VCr2O6 (P-421m)

VCr2O6 was modelled from VCr2O6 (P42/mnm) by rearranging the V and Cr atoms into a pattern of space group P-421m.

Structure relaxed by PBEsol in the program VASP. Also run on that structure: r2SCAN (VASP). Relaxed separately: the machine-learned potential PET-OMat-S.

Computing times, on virtual CPUs of a shared server
Method | k-points | One run
PBEsol (VASP) | 7×7×4 | 3.4 min on 8 CPUs
r2SCAN (VASP) | 7×7×4 | 7.4 min on 8 CPUs
PET-OMat-S | n/a | under 1 s on 1 CPU
One run is the wall time to compute the 18-atom cell from scratch, at fixed geometry with those k-points, plus any analysis of its bands, orbitals and charges, which differs between methods.

The density of states is a broadened average over interpolated bands, and can be 20% or more from the value at the Fermi level itself. PBEsol often misses the gap of magnetic compounds like this one. Bulk VCr2O6 (P-421m order) was computed with parallel spins. At its relaxed geometry under PBEsol, the lower of two antiparallel starts ends about 35 meV per magnetic atom higher, and no other order was tried.

Method | Formation energy (eV/atom) | Spin moment per atom (μB) | Volume per atom (Å³) | Density of states within 0.4 eV of E_F (states/eV per atom)
PBEsol | −2.168 | 0.56 | 9.47 | 0.39
PET-OMat-S | n/a | n/a | 10.20 | n/a
r2SCAN | n/a | 0.56 | n/a | 0.24

It has no band gap in PBEsol, and the states at the Fermi level are mainly Cr d, V d and O p.

At 0 K, PET-OMat-S finds it unstable, with imaginary vibration at the zone centre (down to 77i cm⁻¹).

Tetragonal, P-421m (No. 113), with a = 4.453 Å, c = 8.594 Å
O 4e (0.304, 0.196, 0.079), 4e (0.303, 0.197, 0.416), 4e (0.198, 0.698, 0.244)
V 2c (0, 1/2, 0.087)
Cr 2c (0, 1/2, 0.418), 2c (1/2, 0, 0.250)